Relaxed structures: Sn2ZrTiO6

Hydrostatic pressure was applied to Sn2ZrTiO6. The atoms and the lattice relaxed at each pressure.

Sn2ZrTiO6 (P4mm), at 2 GPa, relaxed in PBE (Quantum ESPRESSO):
{"group": "P4mm", "cell": {"a": 5.574, "c": 4.453}, "sites": [["O", "1a", 0, 0, 0.148], ["O", "1b", 0.5, 0.5, 0.0967], ["O", "4d", 0.2424, 0.2424, 0.651], ["Sn", "2c", 0, 0.5, 0.9625], ["Ti", "1a", 0, 0, 0.535], ["Zr", "1b", 0.5, 0.5, 0.5304]]}

Sn2ZrTiO6 (P4mm), at 4 GPa, relaxed in PBE (Quantum ESPRESSO):
{"group": "P4mm", "cell": {"a": 5.567, "c": 4.364}, "sites": [["O", "1a", 0, 0, 0.1406], ["O", "1b", 0.5, 0.5, 0.0898], ["O", "4d", 0.2421, 0.2421, 0.6502], ["Sn", "2c", 0, 0.5, 0.9687], ["Ti", "1a", 0, 0, 0.5366], ["Zr", "1b", 0.5, 0.5, 0.534]]}

Sn2ZrTiO6 (P4mm), at 8 GPa, relaxed in PBE (Quantum ESPRESSO):
{"group": "P4mm", "cell": {"a": 5.536, "c": 4.265}, "sites": [["O", "1a", 0, 0, 0.1312], ["O", "1b", 0.5, 0.5, 0.0816], ["O", "4d", 0.2419, 0.2419, 0.6494], ["Sn", "2c", 0, 0.5, 0.9768], ["Ti", "1a", 0, 0, 0.5381], ["Zr", "1b", 0.5, 0.5, 0.5366]]}
